Relaxed structures: Ti6GaSb

Hydrostatic pressure was applied to Ti6GaSb. The atoms and the lattice relaxed at each pressure.

Ti6GaSb (P-6m2), unstable to distortion according to a learned potential, relaxed in PBE (GPAW):
{"group": "P-6m2", "cell": {"a": 5.801, "c": 4.7}, "sites": [["Ga", "1a", 0, 0, 0], ["Sb", "1f", "2/3", "1/3", 0.5], ["Ti", "3j", 0.0025, 0.5012, 0], ["Ti", "3k", 0.1655, 0.331, 0.5]]}

Ti6GaSb (P-6m2), at 2.5 GPa, relaxed in r2SCAN (VASP):
{"group": "P-6m2", "cell": {"a": 5.746, "c": 4.661}, "sites": [["Ga", "1a", 0, 0, 0], ["Sb", "1f", "2/3", "1/3", 0.5], ["Ti", "3j", 0.0016, 0.5008, 0], ["Ti", "3k", 0.1649, 0.3298, 0.5]]}

Ti6GaSb (P-6m2), at 2.5 GPa, relaxed in PBE (GPAW):
{"group": "P-6m2", "cell": {"a": 5.762, "c": 4.671}, "sites": [["Ga", "1a", 0, 0, 0], ["Sb", "1f", "2/3", "1/3", 0.5], ["Ti", "3j", 0.0024, 0.5012, 0], ["Ti", "3k", 0.1655, 0.3309, 0.5]]}

Ti6GaSb (P-6m2), at 5 GPa, relaxed in r2SCAN (VASP):
{"group": "P-6m2", "cell": {"a": 5.712, "c": 4.634}, "sites": [["Ga", "1a", 0, 0, 0], ["Sb", "1f", "2/3", "1/3", 0.5], ["Ti", "3j", 0.0016, 0.5008, 0], ["Ti", "3k", 0.1649, 0.3298, 0.5]]}

Ti6GaSb (P-6m2), at 5 GPa, relaxed in PBE (GPAW):
{"group": "P-6m2", "cell": {"a": 5.726, "c": 4.643}, "sites": [["Ga", "1a", 0, 0, 0], ["Sb", "1f", "2/3", "1/3", 0.5], ["Ti", "3j", 0.0023, 0.5012, 0], ["Ti", "3k", 0.1654, 0.3309, 0.5]]}

Ti6GaSb (P-6m2), at 7.5 GPa, relaxed in r2SCAN (VASP):
{"group": "P-6m2", "cell": {"a": 5.681, "c": 4.609}, "sites": [["Ga", "1a", 0, 0, 0], ["Sb", "1f", "2/3", "1/3", 0.5], ["Ti", "3j", 0.0016, 0.5008, 0], ["Ti", "3k", 0.1649, 0.3298, 0.5]]}

Ti6GaSb (P-6m2), at 7.5 GPa, relaxed in PBE (GPAW):
{"group": "P-6m2", "cell": {"a": 5.693, "c": 4.618}, "sites": [["Ga", "1a", 0, 0, 0], ["Sb", "1f", "2/3", "1/3", 0.5], ["Ti", "3j", 0.0023, 0.5011, 0], ["Ti", "3k", 0.1654, 0.3308, 0.5]]}

Ti6GaSb (P-6m2), at 10 GPa, relaxed in r2SCAN (VASP):
{"group": "P-6m2", "cell": {"a": 5.651, "c": 4.586}, "sites": [["Ga", "1a", 0, 0, 0], ["Sb", "1f", "2/3", "1/3", 0.5], ["Ti", "3j", 0.0016, 0.5008, 0], ["Ti", "3k", 0.1649, 0.3298, 0.5]]}

Ti6GaSb (P-6m2), at 10 GPa, relaxed in PBE (GPAW):
{"group": "P-6m2", "cell": {"a": 5.661, "c": 4.595}, "sites": [["Ga", "1a", 0, 0, 0], ["Sb", "1f", "2/3", "1/3", 0.5], ["Ti", "3j", 0.0022, 0.5011, 0], ["Ti", "3k", 0.1654, 0.3308, 0.5]]}
